Relaxed structures: VCrIrSi

The amount of In in VCrIrSi was varied, by putting it in place of one Si atom in cells of 32 and 16 atoms. In each cell the atoms and the lattice relaxed.

VCrIrSi (F-43m), relaxed in AM05 (Quantum ESPRESSO):
{"group": "F-43m", "cell": {"a": 5.808}, "sites": [["Cr", "4c", 0.25, 0.25, 0.25], ["Ir", "4d", 0.25, 0.25, 0.75], ["Si", "4b", 0, 0, 0.5], ["V", "4a", 0, 0, 0]]}

VCrIrSi (F-43m), relaxed in SOGGA (VASP):
{"group": "F-43m", "cell": {"a": 5.805}, "sites": [["Cr", "4c", 0.25, 0.25, 0.25], ["Ir", "4d", 0.25, 0.25, 0.75], ["Si", "4b", 0, 0, 0.5], ["V", "4a", 0, 0, 0]]}

In substituting for Si in VCrIrSi (F-43m), 12.5% In, relaxed in r2SCAN (VASP):
{"group": "F-43m", "cell": {"a": 11.78}, "sites": [["Cr", "16e", 0.1211, 0.1211, 0.6211], ["Cr", "16e", 0.1262, 0.1262, 0.1262], ["In", "4d", 0.25, 0.25, 0.75], ["Ir", "16e", 0.1202, 0.1202, 0.8798], ["Ir", "16e", 0.1264, 0.1264, 0.3736], ["Si", "4c", 0.25, 0.25, 0.25], ["Si", "24f", 0, 0, 0.2514], ["V", "4a", 0, 0, 0], ["V", "4b", 0, 0, 0.5], ["V", "24g", 0.0013, 0.25, 0.25]]}

In substituting for Si in VCrIrSi (F-43m), 12.5% In, relaxed in PBEsol (VASP):
{"group": "F-43m", "cell": {"a": 11.723}, "sites": [["Cr", "16e", 0.1211, 0.1211, 0.6211], ["Cr", "16e", 0.1259, 0.1259, 0.1259], ["In", "4d", 0.25, 0.25, 0.75], ["Ir", "16e", 0.1204, 0.1204, 0.8796], ["Ir", "16e", 0.1263, 0.1263, 0.3737], ["Si", "4c", 0.25, 0.25, 0.25], ["Si", "24f", 0, 0, 0.2514], ["V", "4a", 0, 0, 0], ["V", "4b", 0, 0, 0.5], ["V", "24g", 0.0013, 0.25, 0.25]]}

In substituting for Si in VCrIrSi (F-43m), 12.5% In, relaxed in SOGGA (VASP):
{"group": "F-43m", "cell": {"a": 11.694}, "sites": [["Cr", "16e", 0.1211, 0.1211, 0.6211], ["Cr", "16e", 0.1259, 0.1259, 0.1259], ["In", "4d", 0.25, 0.25, 0.75], ["Ir", "16e", 0.1205, 0.1205, 0.8795], ["Ir", "16e", 0.1262, 0.1262, 0.3738], ["Si", "4c", 0.25, 0.25, 0.25], ["Si", "24f", 0, 0, 0.2513], ["V", "4a", 0, 0, 0], ["V", "4b", 0, 0, 0.5], ["V", "24g", 0.0012, 0.25, 0.25]]}

In substituting for Si in VCrIrSi (F-43m), 25% In, relaxed in r2SCAN (VASP):
{"group": "P-43m", "cell": {"a": 5.931}, "sites": [["Cr", "4e", 0.2442, 0.2442, 0.2442], ["In", "1b", 0.5, 0.5, 0.5], ["Ir", "4e", 0.2425, 0.2425, 0.7575], ["Si", "3d", 0, 0, 0.5], ["V", "1a", 0, 0, 0], ["V", "3c", 0, 0.5, 0.5]]}

In substituting for Si in VCrIrSi (F-43m), 25% In, relaxed in PBEsol (VASP):
{"group": "P-43m", "cell": {"a": 5.902}, "sites": [["Cr", "4e", 0.2439, 0.2439, 0.2439], ["In", "1b", 0.5, 0.5, 0.5], ["Ir", "4e", 0.2427, 0.2427, 0.7573], ["Si", "3d", 0, 0, 0.5], ["V", "1a", 0, 0, 0], ["V", "3c", 0, 0.5, 0.5]]}

In substituting for Si in VCrIrSi (F-43m), 25% In, relaxed in AM05 (Quantum ESPRESSO):
{"group": "P-43m", "cell": {"a": 5.89}, "sites": [["Cr", "4e", 0.2439, 0.2439, 0.2439], ["In", "1b", 0.5, 0.5, 0.5], ["Ir", "4e", 0.2429, 0.2429, 0.7571], ["Si", "3d", 0, 0, 0.5], ["V", "1a", 0, 0, 0], ["V", "3c", 0, 0.5, 0.5]]}

In substituting for Si in VCrIrSi (F-43m), 25% In, relaxed in SOGGA (VASP):
{"group": "P-43m", "cell": {"a": 5.887}, "sites": [["Cr", "4e", 0.2439, 0.2439, 0.2439], ["In", "1b", 0.5, 0.5, 0.5], ["Ir", "4e", 0.2428, 0.2428, 0.7572], ["Si", "3d", 0, 0, 0.5], ["V", "1a", 0, 0, 0], ["V", "3c", 0, 0.5, 0.5]]}
